Relaxed structures: SrPdF5

In SrPdF5, one Pd atom in 4 was replaced by Ag or Ir. All runs used one cell of 28 atoms, in which the atoms and the lattice relaxed.

SrPdF5 (C2/c), relaxed in HISS (doubtful: a missing or small moment may come from starting with too little spin, or none):
{"group": "C2/c", "cell": {"a": 9.514, "b": 6.555, "c": 8.369, "beta": 116.11}, "sites": [["F", "4e", 0, 0.057, 0.25], ["F", "8f", 0.0078, 0.2954, 0.9788], ["F", "8f", 0.224, 0.0137, 0.6131], ["Pd", "4a", 0, 0, 0], ["Sr", "4e", 0, 0.4554, 0.25]]}

SrPdF5 (C2/c), relaxed in HSE06 (doubtful: a missing or small moment may come from starting with too little spin, or none):
{"group": "C2/c", "cell": {"a": 9.546, "b": 6.566, "c": 8.422, "beta": 116.19}, "sites": [["F", "4e", 0, 0.059, 0.25], ["F", "8f", 0.0078, 0.2962, 0.9787], ["F", "8f", 0.2244, 0.0138, 0.6133], ["Pd", "4a", 0, 0, 0], ["Sr", "4e", 0, 0.4545, 0.25]]}

Ir substituting for Pd in SrPdF5 (C2/c), 1 in 4, spin-polarized, relaxed in r2SCAN (doubtful: the cells may be in different spin or electronic states, so their differences needn't come from the stated change):
{"group": "P-1", "cell": {"a": 6.603, "b": 8.124, "c": 9.561, "alpha": 83.0, "beta": 89.62, "gamma": 67.66}, "sites": [["F", "2i", 0.0426, 0.029, 0.7468], ["F", "2i", 0.052, 0.2508, 0.1079], ["F", "2i", 0.0692, 0.3977, 0.8263], ["F", "2i", 0.1578, 0.1329, 0.4113], ["F", "2i", 0.1888, 0.5283, 0.4719], ["F", "2i", 0.3073, 0.4754, 0.0231], ["F", "2i", 0.3292, 0.8609, 0.0937], ["F", "2i", 0.429, 0.5594, 0.6917], ["F", "2i", 0.4508, 0.7517, 0.4346], ["F", "2i", 0.4708, 0.9736, 0.7492], ["Ir", "1h", 0.5, 0.5, 0.5], ["Pd", "1c", 0, 0.5, 0], ["Pd", "2i", 0.2432, 0.9978, 0.2521], ["Sr", "2i", 0.1733, 0.2506, 0.6228], ["Sr", "2i", 0.3323, 0.7502, 0.8754]]}

Ir substituting for Pd in SrPdF5 (C2/c), 1 in 4, spin-polarized, relaxed in PBEsol:
{"group": "P-1", "cell": {"a": 6.543, "b": 8.183, "c": 9.578, "alpha": 83.35, "beta": 88.93, "gamma": 67.99}, "sites": [["F", "2i", 0.0483, 0.2615, 0.1091], ["F", "2i", 0.049, 0.016, 0.7399], ["F", "2i", 0.0657, 0.3935, 0.8276], ["F", "2i", 0.1806, 0.1295, 0.4129], ["F", "2i", 0.1844, 0.5333, 0.484], ["F", "2i", 0.3082, 0.4736, 0.0182], ["F", "2i", 0.309, 0.8681, 0.0882], ["F", "2i", 0.4496, 0.5633, 0.6904], ["F", "2i", 0.4615, 0.7433, 0.4335], ["F", "2i", 0.4617, 0.9831, 0.759], ["Ir", "1h", 0.5, 0.5, 0.5], ["Pd", "1c", 0, 0.5, 0], ["Pd", "2i", 0.2442, 0.0005, 0.2497], ["Sr", "2i", 0.1674, 0.2464, 0.6239], ["Sr", "2i", 0.3318, 0.7524, 0.8758]]}

Ir substituting for Pd in SrPdF5 (C2/c), 1 in 4, spin-polarized, relaxed in HISS (doubtful: the cells may be in different spin or electronic states, so their differences needn't come from the stated change):
{"group": "P-1", "cell": {"a": 6.686, "b": 8.213, "c": 9.51, "alpha": 81.62, "beta": 89.75, "gamma": 66.43}, "sites": [["F", "2i", 0.0312, 0.0289, 0.7294], ["F", "2i", 0.0455, 0.2458, 0.1248], ["F", "2i", 0.0664, 0.3875, 0.8339], ["F", "2i", 0.1891, 0.5293, 0.4785], ["F", "2i", 0.2007, 0.1111, 0.4177], ["F", "2i", 0.2958, 0.8804, 0.0884], ["F", "2i", 0.3043, 0.4728, 0.0186], ["F", "2i", 0.4295, 0.6071, 0.6768], ["F", "2i", 0.4616, 0.7395, 0.3898], ["F", "2i", 0.4736, 0.9789, 0.7666], ["Ir", "1h", 0.5, 0.5, 0.5], ["Pd", "1c", 0, 0.5, 0], ["Pd", "2i", 0.247, 0.9967, 0.2526], ["Sr", "2i", 0.1678, 0.2546, 0.6233], ["Sr", "2i", 0.332, 0.7508, 0.8753]]}

Ir substituting for Pd in SrPdF5 (C2/c), 1 in 4, spin-polarized, relaxed in HSE06 (doubtful: the cells may be in different spin or electronic states, so their differences needn't come from the stated change):
{"group": "P-1", "cell": {"a": 6.691, "b": 8.237, "c": 9.55, "alpha": 81.83, "beta": 89.73, "gamma": 66.63}, "sites": [["F", "2i", 0.0337, 0.0267, 0.7295], ["F", "2i", 0.0475, 0.2471, 0.1259], ["F", "2i", 0.0634, 0.3863, 0.8336], ["F", "2i", 0.1879, 0.5314, 0.4807], ["F", "2i", 0.2034, 0.109, 0.419], ["F", "2i", 0.2922, 0.8816, 0.0868], ["F", "2i", 0.3054, 0.4727, 0.0162], ["F", "2i", 0.433, 0.6124, 0.6745], ["F", "2i", 0.4657, 0.7355, 0.387], ["F", "2i", 0.472, 0.981, 0.7671], ["Ir", "1h", 0.5, 0.5, 0.5], ["Pd", "1c", 0, 0.5, 0], ["Pd", "2i", 0.2465, 0.9966, 0.2522], ["Sr", "2i", 0.1671, 0.2543, 0.6231], ["Sr", "2i", 0.3323, 0.7508, 0.8746]]}
